Relaxed structures: AgC2N3

Shear strain was applied to AgC2N3 between [0001] and [11-20]. The strain is the decrease of the right angle between them, in hundredths of a radian. Only the atoms relaxed in the strained cells.

AgC2N3 (P3121), relaxed in r2SCAN (our DFT code):
{"group": "P3_121", "cell": {"a": 3.531, "c": 23.85}, "sites": [["Ag", "3a", 0, 0.3088, "2/3"], ["C", "6c", 0.0686, 0.5157, 0.214], ["N", "3b", 0, 0.3196, "1/6"], ["N", "6c", 0.1316, 0.6515, 0.2597]]}

AgC2N3 (P3121), relaxed in PBEsol (our DFT code):
{"group": "P3_121", "cell": {"a": 3.508, "c": 24.515}, "sites": [["Ag", "3a", 0, 0.2619, "2/3"], ["C", "6c", 0.0714, 0.6186, 0.2131], ["N", "3b", 0, 0.4268, "1/6"], ["N", "6c", 0.1407, 0.7541, 0.2579]]}

AgC2N3 (P3121), relaxed in TM (VASP):
{"group": "P3_121", "cell": {"a": 3.346, "c": 24.155}, "sites": [["Ag", "3a", 0, 0.3091, "2/3"], ["C", "6c", 0.0679, 0.5062, 0.2135], ["N", "3b", 0, 0.2967, "1/6"], ["N", "6c", 0.131, 0.6481, 0.2591]]}

AgC2N3 (P3121), +2.25% shear strain between [0001] and [11-20], relaxed in r2SCAN (our DFT code):
18
Lattice="0.0192 1.7654 -3.0578 0.0192 1.7654 3.0578 23.8479 0.2775 0" pbc="T T T"
Ag 15.916 2.459 -2.126
N 17.67 1.544 -1.58
C 18.759 1.192 -1.354
C 2.884 2.523 -1.447
Ag 7.948 0.682 -0.958
N 1.797 2.52 -1.025
N 9.707 1.612 -0.44
C 10.8 1.976 -0.259
N 11.934 2.544 -0.066
Ag 0.042 2.434 0.04
C 13.058 1.97 0.163
N 14.144 1.599 0.368
N 3.99 0.68 1
N 22.131 2.648 1.098
C 5.119 1.149 1.386
C 21.038 2.614 1.506
N 6.21 1.503 1.601
N 19.906 2.487 2.094

AgC2N3 (P3121), +2.25% shear strain between [0001] and [11-20], relaxed in PBEsol (our DFT code):
18
Lattice="0.0197 1.7543 -3.0385 0.0197 1.7543 3.0385 24.5154 0.2758 0" pbc="T T T"
Ag 16.361 2.347 -2.254
N 18.205 1.706 -1.851
C 19.303 1.347 -1.648
C 2.984 2.697 -1.117
Ag 8.172 0.597 -0.812
N 1.889 2.673 -0.698
N 10.027 1.25 -0.479
C 11.128 1.601 -0.28
N 12.272 2.146 -0.083
Ag 0.042 2.604 0.05
C 13.405 1.597 0.16
N 14.499 1.241 0.388
N 22.707 2.795 0.789
C 21.606 2.764 1.189
N 4.099 0.88 1.327
C 5.24 1.341 1.687
N 20.461 2.633 1.753
N 6.338 1.703 1.88

AgC2N3 (P3121), +2.25% shear strain between [0001] and [11-20], relaxed in TM (VASP):
18
Lattice="0.0195 1.6725 -2.8969 0.0195 1.6725 2.8969 24.1892 0.2629 0" pbc="T T T"
Ag 16.144 2.322 -2.026
N 17.939 1.457 -1.5
C 2.938 2.384 -1.384
C 19.039 1.115 -1.268
N 1.838 2.39 -0.967
Ag 8.062 0.65 -0.902
N 9.863 1.532 -0.409
C 10.968 1.895 -0.241
N 12.107 2.477 -0.066
Ag 0.04 2.307 0.04
C 13.234 1.886 0.144
N 14.333 1.513 0.334
N 4.047 0.614 0.897
N 22.428 2.506 1.042
C 5.181 1.079 1.3
C 21.325 2.466 1.447
N 6.283 1.425 1.519
N 20.19 2.323 2.042

AgC2N3 (P3121), +4.5% shear strain between [0001] and [11-20], relaxed in r2SCAN (our DFT code):
18
Lattice="0.0384 1.7654 -3.0578 0.0384 1.7654 3.0578 23.8479 0.555 0" pbc="T T T"
Ag 15.935 2.622 -2.137
N 17.693 1.742 -1.562
C 2.921 2.596 -1.42
C 18.782 1.393 -1.333
Ag 7.944 0.781 -0.966
N 1.835 2.584 -0.992
N 9.703 1.731 -0.471
C 10.799 2.098 -0.31
N 11.936 2.669 -0.145
C 13.057 2.099 0.107
Ag 0.084 2.45 0.076
N 14.142 1.731 0.326
N 4.003 0.765 1.02
N 22.175 2.889 1.134
C 5.134 1.231 1.402
C 21.081 2.839 1.537
N 6.226 1.584 1.615
N 19.948 2.691 2.119

AgC2N3 (P3121), +4.5% shear strain between [0001] and [11-20], relaxed in PBEsol (VASP):
18
Lattice="0.0395 1.7447 -3.0219 0.0395 1.7447 3.0219 24.5424 0.5485 0" pbc="T T T"
Ag 16.398 2.509 -2.253
N 18.246 1.906 -1.838
C 19.348 1.559 -1.628
C 3.027 2.731 -1.097
Ag 8.176 0.685 -0.804
N 1.929 2.692 -0.68
N 10.022 1.362 -0.483
C 11.129 1.715 -0.307
N 12.279 2.256 -0.139
C 13.414 1.722 0.121
Ag 0.088 2.591 0.07
N 14.511 1.376 0.359
N 22.786 3.025 0.811
C 21.679 2.986 1.205
N 4.124 0.944 1.334
C 5.267 1.399 1.69
N 20.531 2.852 1.759
N 6.37 1.757 1.881

AgC2N3 (P3121), +4.5% shear strain between [0001] and [11-20], relaxed in TM (VASP):
18
Lattice="0.039 1.6725 -2.8969 0.039 1.6725 2.8969 24.1892 0.5258 0" pbc="T T T"
Ag 16.164 2.474 -2.038
N 17.957 1.632 -1.486
C 2.973 2.461 -1.348
C 19.056 1.29 -1.25
Ag 8.062 0.747 -0.908
N 1.875 2.458 -0.927
N 9.864 1.65 -0.45
C 10.973 2.014 -0.305
N 12.116 2.596 -0.167
C 13.239 2.01 0.079
Ag 0.081 2.329 0.085
N 14.334 1.64 0.292
N 4.059 0.703 0.925
N 22.471 2.738 1.088
C 5.195 1.163 1.327
N 6.3 1.505 1.542
C 21.364 2.67 1.48
N 20.225 2.494 2.06

AgC2N3 (P3121), +6.75% shear strain between [0001] and [11-20], relaxed in r2SCAN (our DFT code):
18
Lattice="0.0576 1.7654 -3.0578 0.0576 1.7654 3.0578 23.8479 0.8325 0" pbc="T T T"
Ag 15.954 2.77 -2.155
N 17.706 1.905 -1.545
C 2.953 2.693 -1.361
C 18.794 1.556 -1.31
Ag 7.945 0.914 -0.987
N 1.87 2.667 -0.929
N 9.713 1.872 -0.55
C 10.813 2.233 -0.398
N 11.954 2.799 -0.256
C 13.07 2.233 0.028
Ag 0.121 2.452 0.133
N 14.15 1.867 0.271
N 4.013 0.879 1.071
N 22.211 3.087 1.179
C 5.145 1.349 1.445
N 6.238 1.704 1.646
C 21.115 3.021 1.574
N 19.978 2.853 2.144

AgC2N3 (P3121), +6.75% shear strain between [0001] and [11-20], relaxed in PBEsol (our DFT code):
18
Lattice="0.0592 1.7543 -3.0385 0.0592 1.7543 3.0385 24.5154 0.8273 0" pbc="T T T"
Ag 16.399 2.66 -2.291
N 18.249 2.074 -1.846
C 19.349 1.738 -1.62
C 3.059 2.84 -1.068
Ag 8.163 0.805 -0.817
N 1.967 2.79 -0.644
N 10.015 1.493 -0.529
C 11.121 1.846 -0.368
N 12.273 2.393 -0.225
C 13.402 1.853 0.056
Ag 0.13 2.627 0.12
N 14.492 1.505 0.307
N 22.804 3.278 0.867
C 21.698 3.214 1.252
N 4.13 1.058 1.366
C 5.272 1.514 1.725
N 20.55 3.049 1.801
N 6.373 1.872 1.914

AgC2N3 (P3121), +6.75% shear strain between [0001] and [11-20], relaxed in TM (VASP):
18
Lattice="0.0584 1.6725 -2.8969 0.0584 1.6725 2.8969 24.1892 0.7887 0" pbc="T T T"
Ag 16.184 2.617 -2.051
N 17.975 1.801 -1.468
C 3.007 2.554 -1.293
C 19.072 1.454 -1.227
Ag 8.062 0.869 -0.93
N 1.912 2.537 -0.865
N 9.874 1.78 -0.524
C 10.985 2.138 -0.388
N 12.133 2.715 -0.271
C 13.249 2.13 0.01
Ag 0.118 2.33 0.137
N 14.339 1.761 0.248
N 4.069 0.814 0.97
N 22.506 2.92 1.123
C 5.207 1.274 1.363
C 21.399 2.844 1.512
N 6.313 1.617 1.569
N 20.258 2.654 2.085
